Relaxed structures: MnCoP

The amount of S in MnCoP was varied, by putting it in place of one P atom in cells of 24 and 12 atoms. In each cell the atoms and the lattice relaxed.

S substituting for P in MnCoP (Pnma), 12.5% S, spin-polarized, relaxed in PBEsol (Quantum ESPRESSO):
24
Lattice="-5.7987 3.4025 -0.0085 5.7987 3.4025 0.0085 -0.0098 3.4025 -6.5861" pbc="T T T"
Co -0.831 4.253 -6.164
Co -0.848 7.656 -6.121
P 1.358 4.253 -5.762
P 1.347 7.656 -5.745
Mn -2.762 5.936 -5.505
Mn 3.037 5.973 -5.497
Mn 0.176 2.575 -4.39
Mn 0.176 5.931 -4.39
P -1.543 4.253 -4.132
S -1.533 7.656 -4.117
Co -3.726 4.253 -3.718
Co 2.096 4.253 -3.727
Co 3.725 5.94 -2.87
Co -2.074 5.969 -2.879
P 1.535 2.556 -2.452
P 1.535 5.951 -2.452
Mn -0.166 4.253 -2.191
Mn -0.17 7.656 -2.198
Mn -3.062 4.253 -1.112
Mn 2.728 4.253 -1.09
P -1.369 2.554 -0.834
P -1.369 5.952 -0.834
Co 0.811 2.556 -0.426
Co 0.811 5.951 -0.426

S substituting for P in MnCoP (Pnma), 25% S, spin-polarized, relaxed in PBEsol (Quantum ESPRESSO):
12
Lattice="0 -3.3974 0 -5.8084 0 -0.017 -0.0196 0 -6.5732" pbc="T T T"
Co -0.858 -2.548 -6.113
P -4.464 -2.548 -5.76
Mn -2.79 -0.849 -5.52
Mn -5.615 -0.849 -4.39
S -1.539 -2.548 -4.114
Co -3.711 -2.548 -3.728
Co -2.077 -0.849 -2.882
P -4.274 -0.849 -2.456
Mn -0.175 -2.548 -2.2
Mn -3.08 -2.548 -1.105
P -1.376 -0.849 -0.835
Co -5.01 -0.849 -0.44
